Computed properties of MgPbTi2O6 (Pmm2)

MgPbTi2O6 was built from CaPbTi2O6 (Pmm2; itself made from PbTiO3 by substitution) by replacing Ca by Mg.

Method
Our DFT code relaxed the cell in r2SCAN, with our DFT code's soft PAW datasets, plane waves to 500 eV, Gaussian smearing of 0.02 eV. That geometry also served for the hybrid HSE06 (VASP). A copy was also relaxed with PBEsol (our DFT code).

Computing times, on virtual CPUs of a shared AMD EPYC server
Method | k-points | One run
r2SCAN (our DFT code) | 7×4×6 | 72 s on 1 CPU
PBEsol (our DFT code) | 7×4×6 | 48 s on 1 CPU
DD-RSH-CAM (our DFT code) | 4×2×4 | 84 s on 1 CPU
HSE06 (VASP) | 4×2×4 | not given
HSE06+BSE (VASP) | 7×4×6 | not given
One run is the wall time to compute the 10-atom cell from scratch, at fixed geometry with those k-points, plus any analysis of its bands, orbitals and charges, which differs between methods. One run of DD-RSH-CAM (our DFT code) leaves out the run for its permittivity. The time of a method with +BSE in its name includes its semilocal bands and screening, but not the run whose gap it borrows.

Spin-orbit coupling is left out of the properties listed below, though the crystal holds Pb.

Structure
{"space_group": "Pmm2 (No. 25)", "abc_angstrom": [3.754, 7.532, 4.557], "angles": [90, 90, 90], "sites": [["O", "2g", 0, 0.2417, 0.467], ["O", "1c", 0.5, 0, 0.4503], ["O", "2h", 0.5, 0.2367, 0.9669], ["O", "1d", 0.5, 0.5, 0.4848], ["Mg", "1a", 0, 0, 0.2693], ["Ti", "2h", 0.5, 0.2463, 0.5885], ["Pb", "1b", 0, 0.5, 0.1311]]}

Properties
Method | Band gap (eV) | Formation energy (eV/atom) | Volume per atom (Å³) | Mean static permittivity
r2SCAN | 3.06 | −2.774 | 12.88 | n/a
HSE06 | 4.09 | n/a | n/a | n/a
PBEsol | 2.61 | −2.595 | 12.67 | 23.4

In r2SCAN the gap is indirect; the valence edge is mainly O p and Pb s; the conduction edge is mainly Ti d. The hybrid DD-RSH-CAM in our DFT code disagrees on the band gap, giving 5.22 eV. TASK in the program GPAW has no result, as it didn't converge within the allowed steps. mBJ in the program VASP has no result, as it failed a test of convergence. Excitons were added by the Bethe-Salpeter equation (HSE06+BSE, in VASP), on r2SCAN bands moved rigidly to the gap of HSE06. In tests, such excitons' binding energies lay 10 to 90% above those of published calculations. The ions are held still. In a polar crystal their screening weakens the real binding, at times severalfold if it is well under 1 eV. The equation's k-mesh and limited bands can put its refractive index 5% off, or 10% near the absorption edge. HSE06's gap is often 1 to 3 eV too narrow in a wide-gap crystal, and about 1 eV in a thin film, which puts the excitons too low by as much, and an index up to 15% too high. In HSE06+BSE, the lowest direct exciton's binding energy is 0.65 eV, the lowest bright exciton's energy is 3.89 eV and the mean refractive index at 589 nm is 2.29. The binding energy counts from the smallest direct gap, and that exciton is dark or weak.

Stability
At 0 K, PBEsol finds it unstable, with imaginary vibration at the zone centre (down to 101i cm⁻¹).